Relaxed structures: Y2ScNbO7

Biaxial strain was applied to Y2ScNbO7 in the (010) plane. Positive strain is tensile. Indices refer to the conventional cell of the ordered crystal (Cm). The atoms and the rest of the lattice relaxed, so that the only stress is the imposed one.

Y2ScNbO7 (Cm), -2.4% biaxial strain in the (010) plane, relaxed in PBE (VASP):
{"group": "Cm", "cell": {"a": 6.665, "b": 9.883, "c": 5.366, "beta": 100.61}, "sites": [["Nb", "2a", 0.2446, 0.5, 0.6104], ["O", "2a", 0.0707, 0.5, 0.2792], ["O", "2a", 0.4447, 0, 0.7368], ["O", "2a", 0.4888, 0.5, 0.5062], ["O", "4b", 0.2273, 0.1721, 0.1921], ["O", "4b", 0.2745, 0.3364, 0.7941], ["Sc", "2a", 0.2551, 0, 0.3874], ["Y", "4b", 0.4962, 0.1878, 0.0038]]}

Y2ScNbO7 (Cm), -1.2% biaxial strain in the (010) plane, relaxed in PBE (VASP):
{"group": "Cm", "cell": {"a": 6.747, "b": 9.729, "c": 5.432, "beta": 100.61}, "sites": [["Nb", "2a", 0.2451, 0.5, 0.6073], ["O", "2a", 0.0702, 0.5, 0.2815], ["O", "2a", 0.4453, 0, 0.7364], ["O", "2a", 0.4871, 0.5, 0.5044], ["O", "4b", 0.2291, 0.1724, 0.1917], ["O", "4b", 0.2732, 0.3355, 0.7932], ["Sc", "2a", 0.2552, 0, 0.3916], ["Y", "4b", 0.4963, 0.1882, 0.0045]]}

Y2ScNbO7 (Cm), +1.2% biaxial strain in the (010) plane, relaxed in PBE (VASP):
{"group": "Cm", "cell": {"a": 6.911, "b": 9.432, "c": 5.564, "beta": 100.61}, "sites": [["Nb", "2a", 0.2466, 0.5, 0.6013], ["O", "2a", 0.0701, 0.5, 0.2857], ["O", "2a", 0.4454, 0, 0.7364], ["O", "2a", 0.4849, 0.5, 0.5024], ["O", "4b", 0.2321, 0.173, 0.1913], ["O", "4b", 0.2707, 0.3337, 0.7905], ["Sc", "2a", 0.2557, 0, 0.3992], ["Y", "4b", 0.4959, 0.1893, 0.0056]]}

Y2ScNbO7 (Cm), +2.4% biaxial strain in the (010) plane, relaxed in PBE (VASP):
{"group": "Cm", "cell": {"a": 6.993, "b": 9.291, "c": 5.63, "beta": 100.61}, "sites": [["Nb", "2a", 0.2478, 0.5, 0.5983], ["O", "2a", 0.0702, 0.5, 0.2878], ["O", "2a", 0.4446, 0, 0.7372], ["O", "2a", 0.4842, 0.5, 0.5013], ["O", "4b", 0.2333, 0.1735, 0.1913], ["O", "4b", 0.2698, 0.3329, 0.789], ["Sc", "2a", 0.2563, 0, 0.4024], ["Y", "4b", 0.4953, 0.19, 0.0062]]}

Y2ScNbO7 (Cm), +2.4% biaxial strain in the (010) plane, other dimensions held, relaxed in PBE (VASP):
{"group": "Cm", "cell": {"a": 6.993, "b": 9.579, "c": 5.63, "beta": 100.61}, "sites": [["Nb", "2a", 0.2488, 0.5, 0.6035], ["O", "2a", 0.0705, 0.5, 0.29], ["O", "2a", 0.4441, 0, 0.7364], ["O", "2a", 0.4835, 0.5, 0.5017], ["O", "4b", 0.2305, 0.1708, 0.1863], ["O", "4b", 0.2733, 0.3368, 0.7942], ["Sc", "2a", 0.2552, 0, 0.396], ["Y", "4b", 0.4952, 0.1882, 0.0056]]}
